Relaxed structures: ZrPd2Cu

Biaxial strain was applied to ZrPd2Cu in the (110) plane. Positive strain is tensile. Indices refer to the conventional cell of the ordered crystal (I4/mmm). On the tetragonal axes of the simpler crystal in which Cu and Zr aren't told apart, (110) is of the type {100}. The atoms and the rest of the lattice relaxed, so that the only stress is the imposed one.

ZrPd2Cu (I4/mmm), relaxed in PBEsol (VASP):
{"group": "I4/mmm", "cell": {"a": 3.946, "c": 7.793}, "sites": [["Cu", "2b", 0, 0, 0.5], ["Pd", "4d", 0, 0.5, 0.25], ["Zr", "2a", 0, 0, 0]]}

ZrPd2Cu (I4/mmm), -1.5% biaxial strain in the (110) plane, relaxed in r2SCAN (VASP):
{"group": "Fmmm", "cell": {"a": 5.547, "b": 5.7, "c": 7.717}, "sites": [["Cu", "4b", 0, 0, 0.5], ["Pd", "8f", 0.25, 0.25, 0.25], ["Zr", "4a", 0, 0, 0]]}

ZrPd2Cu (I4/mmm), -1.5% biaxial strain in the (110) plane, relaxed in PBEsol (VASP):
{"group": "Fmmm", "cell": {"a": 5.497, "b": 5.648, "c": 7.676}, "sites": [["Cu", "4b", 0, 0, 0.5], ["Pd", "8f", 0.25, 0.25, 0.25], ["Zr", "4a", 0, 0, 0]]}

ZrPd2Cu (I4/mmm), -3% biaxial strain in the (110) plane, relaxed in r2SCAN (VASP):
{"group": "Fmmm", "cell": {"a": 5.463, "b": 5.786, "c": 7.599}, "sites": [["Cu", "4b", 0, 0, 0.5], ["Pd", "8f", 0.25, 0.25, 0.25], ["Zr", "4a", 0, 0, 0]]}

ZrPd2Cu (I4/mmm), -3% biaxial strain in the (110) plane, relaxed in PBEsol (VASP):
{"group": "Fmmm", "cell": {"a": 5.414, "b": 5.731, "c": 7.559}, "sites": [["Cu", "4b", 0, 0, 0.5], ["Pd", "8f", 0.25, 0.25, 0.25], ["Zr", "4a", 0, 0, 0]]}

ZrPd2Cu (I4/mmm), -4.5% biaxial strain in the (110) plane, relaxed in r2SCAN (VASP):
{"group": "Fmmm", "cell": {"a": 5.378, "b": 5.898, "c": 7.482}, "sites": [["Cu", "4b", 0, 0, 0.5], ["Pd", "8f", 0.25, 0.25, 0.25], ["Zr", "4a", 0, 0, 0]]}

ZrPd2Cu (I4/mmm), -4.5% biaxial strain in the (110) plane, relaxed in PBEsol (VASP):
{"group": "Fmmm", "cell": {"a": 5.33, "b": 5.838, "c": 7.442}, "sites": [["Cu", "4b", 0, 0, 0.5], ["Pd", "8f", 0.25, 0.25, 0.25], ["Zr", "4a", 0, 0, 0]]}

ZrPd2Cu (I4/mmm), -4.5% biaxial strain in the (110) plane, other dimensions held, relaxed in r2SCAN (VASP):
{"group": "Fmmm", "cell": {"a": 5.378, "b": 5.632, "c": 7.482}, "sites": [["Cu", "4b", 0, 0, 0.5], ["Pd", "8f", 0.25, 0.25, 0.25], ["Zr", "4a", 0, 0, 0]]}

ZrPd2Cu (I4/mmm), -4.5% biaxial strain in the (110) plane, other dimensions held, relaxed in PBEsol (VASP):
{"group": "Fmmm", "cell": {"a": 5.33, "b": 5.581, "c": 7.442}, "sites": [["Cu", "4b", 0, 0, 0.5], ["Pd", "8f", 0.25, 0.25, 0.25], ["Zr", "4a", 0, 0, 0]]}
